Relaxed structures: VCr3N4

In VCr3N4, every N atom was replaced by C or P. Each began in the structure of VCr3N4, and the atoms and the lattice relaxed within its symmetry.

VCr3C4 (Pmmm), held on the lattice of VCr3N4, spin-polarized, relaxed in PBE:
{"group": "Pmmm", "cell": {"a": 2.95, "b": 4.145, "c": 5.822}, "sites": [["C", "1e", 0, 0.5, 0], ["C", "1g", 0, 0.5, 0.5], ["C", "2s", 0.5, 0, 0.2532], ["Cr", "1c", 0, 0, 0.5], ["Cr", "2t", 0.5, 0.5, 0.2486], ["V", "1a", 0, 0, 0]]}
